Relaxed structures: MgZn2O3

A uniaxial stress strained MgZn2O3 along [1-100]. Positive strain is tensile. The atoms and the rest of the lattice relaxed, so that the only stress is the imposed one.

MgZn2O3 (P63mc), +0.8% uniaxial strain along [1-100], relaxed in PBEsol (VASP):
{"group": "Cmc2_1", "cell": {"a": 3.245, "b": 5.685, "c": 15.463}, "sites": [["Mg", "4a", 0, 0.334, 0.5022], ["O", "4a", 0, 0.3343, 0.0383], ["O", "4a", 0, 0.3345, 0.7053], ["O", "4a", 0, 0.3347, 0.3736], ["Zn", "4a", 0, 0.3338, 0.8338], ["Zn", "4a", 0, 0.3341, 0.1664]]}

MgZn2O3 (P63mc), +1.6% uniaxial strain along [1-100], relaxed in PBEsol (VASP):
{"group": "Cmc2_1", "cell": {"a": 3.235, "b": 5.73, "c": 15.421}, "sites": [["Mg", "4a", 0, 0.3345, 0.5024], ["O", "4a", 0, 0.3355, 0.0381], ["O", "4a", 0, 0.3355, 0.7051], ["O", "4a", 0, 0.3359, 0.3734], ["Zn", "4a", 0, 0.3345, 0.8341], ["Zn", "4a", 0, 0.3349, 0.1667]]}

MgZn2O3 (P63mc), +2.4% uniaxial strain along [1-100], relaxed in PBEsol (VASP):
{"group": "Cmc2_1", "cell": {"a": 3.225, "b": 5.775, "c": 15.375}, "sites": [["Mg", "4a", 0, 0.3349, 0.5026], ["O", "4a", 0, 0.3365, 0.7048], ["O", "4a", 0, 0.3366, 0.0379], ["O", "4a", 0, 0.3369, 0.3732], ["Zn", "4a", 0, 0.3351, 0.8343], ["Zn", "4a", 0, 0.3356, 0.1669]]}

MgZn2O3 (P63mc), +2.4% uniaxial strain along [1-100], other dimensions held, relaxed in PBEsol (VASP):
{"group": "Cmc2_1", "cell": {"a": 3.256, "b": 5.775, "c": 15.502}, "sites": [["Mg", "4a", 0, 0.3345, 0.5025], ["O", "4a", 0, 0.3355, 0.0382], ["O", "4a", 0, 0.3356, 0.705], ["O", "4a", 0, 0.3359, 0.3733], ["Zn", "4a", 0, 0.3345, 0.834], ["Zn", "4a", 0, 0.3349, 0.1667]]}
